Orthorhombic BaPbZrSnO6 from first principles

This crystal was built from Pb2ZrTiO6 (Pmm2; itself made from PbTiO3 by substitution) by replacing Ti by Sn, then relaxing it anew from a structure of space group P4mm, then replacing 50% of the Pb by Ba in an ordered pattern.

Method
VASP relaxed the cell in LDA, with PBE PAW potentials (O, Zr_sv, Sn_d, Ba_sv, Pb_d), a 520 eV cutoff, Gaussian smearing of 0.02 eV. That geometry also served for the hybrid HSE06@PBE (GPAW). A copy was also relaxed with the machine-learned potential SevenNet-0.

Computing times, on virtual CPUs of a shared server
Method | k-points | One run
LDA (VASP) | 5×5×7 | not given
r2SCAN (VASP) | 5×5×7 | not given
HSE06@PBE (GPAW) | 3×3×4 | 3.7 min on 4 CPUs
SevenNet-0 | n/a | under 1 s on 1 CPU
One run is the wall time to compute the 10-atom cell from scratch, at fixed geometry with those k-points, plus any analysis of its bands, orbitals and charges, which differs between methods.

A machine-learned potential finds that this structure, once disturbed, distorts and gains at least 9 meV per atom. The HSE06@PBE k-mesh misses a band edge, which was reached by a step of 0.83 eV along the LDA bands. Spin-orbit coupling is left out of the properties listed below, though the crystal holds Pb.

Structure
The crystal is orthorhombic (Pmm2). Its primitive cell in extended XYZ format, in Å:
10
Lattice="5.7841 0 0 0 5.8096 0 0 0 4.1405" pbc="T T T"
O 4.348 1.445 2.513
O 1.436 1.445 2.513
O 4.348 4.364 2.513
O 1.436 4.364 2.513
O 0 0 0.372
O 2.892 2.905 0.36
Sn 0 0 2.413
Zr 2.892 2.905 2.383
Ba 2.892 0 0.348
Pb 0 2.905 4.111

Stability
At 0 K, SevenNet-0 finds it unstable, with imaginary vibration at the zone centre (down to 51i cm⁻¹).

Properties
Property | LDA | HSE06@PBE | SevenNet-0
Band gap (eV) | 3.22 | 4.67 | n/a
Formation energy (eV/atom) | −2.725 | n/a | −2.356
Volume per atom (Å³) | 13.91 | n/a | 14.87
Harmonic-mean electron mass (m_e) | 0.469 | n/a | n/a

In LDA the gap is direct; the valence edge is mainly O p and Pb s.